Relaxed structures: BaMgAu2Zn

In BaMgAu2Zn, every Mg atom was replaced by Al, Ag or In. Each began in the structure of BaMgAu2Zn, and the atoms and the lattice relaxed within its symmetry.

BaMgAu2Zn (I-4m2), relaxed in optB86b-vdW (VASP):
{"group": "I-4m2", "cell": {"a": 4.348, "c": 12.518}, "sites": [["Au", "4e", 0, 0, 0.3806], ["Ba", "2a", 0, 0, 0], ["Mg", "2d", 0, 0.5, 0.75], ["Zn", "2c", 0, 0.5, 0.25]]}

BaMgAu2Zn (I-4m2), relaxed in r2SCAN-L (VASP):
{"group": "I-4m2", "cell": {"a": 4.377, "c": 12.659}, "sites": [["Au", "4e", 0, 0, 0.378], ["Ba", "2a", 0, 0, 0], ["Mg", "2d", 0, 0.5, 0.75], ["Zn", "2c", 0, 0.5, 0.25]]}

BaMgAu2Zn (I-4m2), relaxed in r2SCAN+SOC (our DFT code):
{"group": "I-4m2", "cell": {"a": 4.384, "c": 12.321}, "sites": [["Au", "4e", 0, 0, 0.3781], ["Ba", "2a", 0, 0, 0], ["Mg", "2d", 0, 0.5, 0.75], ["Zn", "2c", 0, 0.5, 0.25]]}

BaMgAu2Zn (I-4m2), relaxed in HSE06 (our DFT code):
{"group": "I-4m2", "cell": {"a": 4.439, "c": 12.378}, "sites": [["Au", "4e", 0, 0, 0.3796], ["Ba", "2a", 0, 0, 0], ["Mg", "2d", 0, 0.5, 0.75], ["Zn", "2c", 0, 0.5, 0.25]]}

BaMgAu2Zn (I-4m2), relaxed in HSE12s+SOC (our DFT code):
{"group": "I-4m2", "cell": {"a": 4.444, "c": 12.296}, "sites": [["Au", "4e", 0, 0, 0.3795], ["Ba", "2a", 0, 0, 0], ["Mg", "2d", 0, 0.5, 0.75], ["Zn", "2c", 0, 0.5, 0.25]]}

BaMgAu2Zn (I-4m2), relaxed in LDA (SIESTA):
{"group": "I-4m2", "cell": {"a": 4.258, "c": 12.135}, "sites": [["Au", "4e", 0, 0, 0.382], ["Ba", "2a", 0, 0, 0], ["Mg", "2d", 0, 0.5, 0.75], ["Zn", "2c", 0, 0.5, 0.25]]}

BaAlAu2Zn (I-4m2), relaxed in PBEsol (our DFT code):
{"group": "I-4m2", "cell": {"a": 4.429, "c": 11.344}, "sites": [["Al", "2d", 0, 0.5, 0.75], ["Au", "4e", 0, 0, 0.3715], ["Ba", "2a", 0, 0, 0], ["Zn", "2c", 0, 0.5, 0.25]]}

BaAlAu2Zn (I-4m2), relaxed in optB86b-vdW (VASP):
{"group": "I-4m2", "cell": {"a": 4.453, "c": 11.506}, "sites": [["Al", "2d", 0, 0.5, 0.75], ["Au", "4e", 0, 0, 0.3714], ["Ba", "2a", 0, 0, 0], ["Zn", "2c", 0, 0.5, 0.25]]}

BaAlAu2Zn (I-4m2), relaxed in r2SCAN+SOC (our DFT code):
{"group": "I-4m2", "cell": {"a": 4.461, "c": 11.468}, "sites": [["Al", "2d", 0, 0.5, 0.75], ["Au", "4e", 0, 0, 0.3678], ["Ba", "2a", 0, 0, 0], ["Zn", "2c", 0, 0.5, 0.25]]}

BaAlAu2Zn (I-4m2), relaxed in HSE06 (our DFT code):
{"group": "I-4m2", "cell": {"a": 4.491, "c": 11.563}, "sites": [["Al", "2d", 0, 0.5, 0.75], ["Au", "4e", 0, 0, 0.3695], ["Ba", "2a", 0, 0, 0], ["Zn", "2c", 0, 0.5, 0.25]]}

BaAlAu2Zn (I-4m2), relaxed in HSE12s+SOC (our DFT code):
{"group": "I-4m2", "cell": {"a": 4.492, "c": 11.499}, "sites": [["Al", "2d", 0, 0.5, 0.75], ["Au", "4e", 0, 0, 0.3692], ["Ba", "2a", 0, 0, 0], ["Zn", "2c", 0, 0.5, 0.25]]}

BaAlAu2Zn (I-4m2), relaxed in LDA (SIESTA):
{"group": "I-4m2", "cell": {"a": 4.342, "c": 11.339}, "sites": [["Al", "2d", 0, 0.5, 0.75], ["Au", "4e", 0, 0, 0.3735], ["Ba", "2a", 0, 0, 0], ["Zn", "2c", 0, 0.5, 0.25]]}

BaAgAu2Zn (I-4m2), relaxed in PBEsol (our DFT code):
{"group": "I-4m2", "cell": {"a": 4.395, "c": 11.811}, "sites": [["Ag", "2d", 0, 0.5, 0.75], ["Au", "4e", 0, 0, 0.3842], ["Ba", "2a", 0, 0, 0], ["Zn", "2c", 0, 0.5, 0.25]]}

BaAgAu2Zn (I-4m2), relaxed in optB86b-vdW (VASP):
{"group": "I-4m2", "cell": {"a": 4.419, "c": 12.01}, "sites": [["Ag", "2d", 0, 0.5, 0.75], ["Au", "4e", 0, 0, 0.3849], ["Ba", "2a", 0, 0, 0], ["Zn", "2c", 0, 0.5, 0.25]]}

BaAgAu2Zn (I-4m2), relaxed in r2SCAN+SOC (our DFT code):
{"group": "I-4m2", "cell": {"a": 4.472, "c": 11.762}, "sites": [["Ag", "2d", 0, 0.5, 0.75], ["Au", "4e", 0, 0, 0.3826], ["Ba", "2a", 0, 0, 0], ["Zn", "2c", 0, 0.5, 0.25]]}

BaAgAu2Zn (I-4m2), relaxed in HSE06 (our DFT code):
{"group": "I-4m2", "cell": {"a": 4.412, "c": 12.414}, "sites": [["Ag", "2d", 0, 0.5, 0.75], ["Au", "4e", 0, 0, 0.386], ["Ba", "2a", 0, 0, 0], ["Zn", "2c", 0, 0.5, 0.25]]}

BaAgAu2Zn (I-4m2), relaxed in HSE12s+SOC (our DFT code):
{"group": "I-4m2", "cell": {"a": 4.424, "c": 12.328}, "sites": [["Ag", "2d", 0, 0.5, 0.75], ["Au", "4e", 0, 0, 0.3862], ["Ba", "2a", 0, 0, 0], ["Zn", "2c", 0, 0.5, 0.25]]}

BaAgAu2Zn (I-4m2), relaxed in LDA (SIESTA):
{"group": "I-4m2", "cell": {"a": 4.258, "c": 11.993}, "sites": [["Ag", "2d", 0, 0.5, 0.75], ["Au", "4e", 0, 0, 0.3862], ["Ba", "2a", 0, 0, 0], ["Zn", "2c", 0, 0.5, 0.25]]}

BaInAu2Zn (I-4m2), relaxed in optB86b-vdW (VASP):
{"group": "I-4m2", "cell": {"a": 4.506, "c": 12.075}, "sites": [["Au", "4e", 0, 0, 0.383], ["Ba", "2a", 0, 0, 0], ["In", "2d", 0, 0.5, 0.75], ["Zn", "2c", 0, 0.5, 0.25]]}

BaInAu2Zn (I-4m2), relaxed in r2SCAN-L (VASP):
{"group": "I-4m2", "cell": {"a": 4.555, "c": 12.143}, "sites": [["Au", "4e", 0, 0, 0.3814], ["Ba", "2a", 0, 0, 0], ["In", "2d", 0, 0.5, 0.75], ["Zn", "2c", 0, 0.5, 0.25]]}

BaInAu2Zn (I-4m2), relaxed in r2SCAN+SOC (our DFT code):
{"group": "I-4m2", "cell": {"a": 4.544, "c": 11.847}, "sites": [["Au", "4e", 0, 0, 0.3798], ["Ba", "2a", 0, 0, 0], ["In", "2d", 0, 0.5, 0.75], ["Zn", "2c", 0, 0.5, 0.25]]}

BaInAu2Zn (I-4m2), relaxed in HSE06 (our DFT code):
{"group": "I-4m2", "cell": {"a": 4.532, "c": 12.204}, "sites": [["Au", "4e", 0, 0, 0.3821], ["Ba", "2a", 0, 0, 0], ["In", "2d", 0, 0.5, 0.75], ["Zn", "2c", 0, 0.5, 0.25]]}

BaInAu2Zn (I-4m2), relaxed in HSE12s+SOC (our DFT code):
{"group": "I-4m2", "cell": {"a": 4.544, "c": 12.074}, "sites": [["Au", "4e", 0, 0, 0.3815], ["Ba", "2a", 0, 0, 0], ["In", "2d", 0, 0.5, 0.75], ["Zn", "2c", 0, 0.5, 0.25]]}

BaInAu2Zn (I-4m2), relaxed in LDA (SIESTA):
{"group": "I-4m2", "cell": {"a": 4.363, "c": 11.968}, "sites": [["Au", "4e", 0, 0, 0.3847], ["Ba", "2a", 0, 0, 0], ["In", "2d", 0, 0.5, 0.75], ["Zn", "2c", 0, 0.5, 0.25]]}

BaAlAu2Zn (I-4m2), held on the lattice of BaMgAu2Zn, relaxed in r2SCAN (our DFT code):
{"group": "I-4m2", "cell": {"a": 4.372, "c": 12.509}, "sites": [["Al", "2d", 0, 0.5, 0.75], ["Au", "4e", 0, 0, 0.3633], ["Ba", "2a", 0, 0, 0], ["Zn", "2c", 0, 0.5, 0.25]]}

BaAlAu2Zn (I-4m2), held on the lattice of BaMgAu2Zn, relaxed in PBEsol (our DFT code):
{"group": "I-4m2", "cell": {"a": 4.333, "c": 12.307}, "sites": [["Al", "2d", 0, 0.5, 0.75], ["Au", "4e", 0, 0, 0.3697], ["Ba", "2a", 0, 0, 0], ["Zn", "2c", 0, 0.5, 0.25]]}

BaAlAu2Zn (I-4m2), held on the lattice of BaMgAu2Zn, relaxed in optB86b-vdW (VASP):
{"group": "I-4m2", "cell": {"a": 4.348, "c": 12.519}, "sites": [["Al", "2d", 0, 0.5, 0.75], ["Au", "4e", 0, 0, 0.3695], ["Ba", "2a", 0, 0, 0], ["Zn", "2c", 0, 0.5, 0.25]]}

BaAlAu2Zn (I-4m2), held on the lattice of BaMgAu2Zn, relaxed in r2SCAN+SOC (our DFT code):
{"group": "I-4m2", "cell": {"a": 4.382, "c": 12.326}, "sites": [["Al", "2d", 0, 0.5, 0.75], ["Au", "4e", 0, 0, 0.3633], ["Ba", "2a", 0, 0, 0], ["Zn", "2c", 0, 0.5, 0.25]]}

BaAlAu2Zn (I-4m2), held on the lattice of BaMgAu2Zn, relaxed in HSE06 (our DFT code):
{"group": "I-4m2", "cell": {"a": 4.438, "c": 12.383}, "sites": [["Al", "2d", 0, 0.5, 0.75], ["Au", "4e", 0, 0, 0.3661], ["Ba", "2a", 0, 0, 0], ["Zn", "2c", 0, 0.5, 0.25]]}

BaAlAu2Zn (I-4m2), held on the lattice of BaMgAu2Zn, relaxed in HSE12s+SOC (our DFT code):
{"group": "I-4m2", "cell": {"a": 4.443, "c": 12.298}, "sites": [["Al", "2d", 0, 0.5, 0.75], ["Au", "4e", 0, 0, 0.365], ["Ba", "2a", 0, 0, 0], ["Zn", "2c", 0, 0.5, 0.25]]}

BaAlAu2Zn (I-4m2), held on the lattice of BaMgAu2Zn, relaxed in LDA (SIESTA):
{"group": "I-4m2", "cell": {"a": 4.257, "c": 12.136}, "sites": [["Al", "2d", 0, 0.5, 0.75], ["Au", "4e", 0, 0, 0.3746], ["Ba", "2a", 0, 0, 0], ["Zn", "2c", 0, 0.5, 0.25]]}
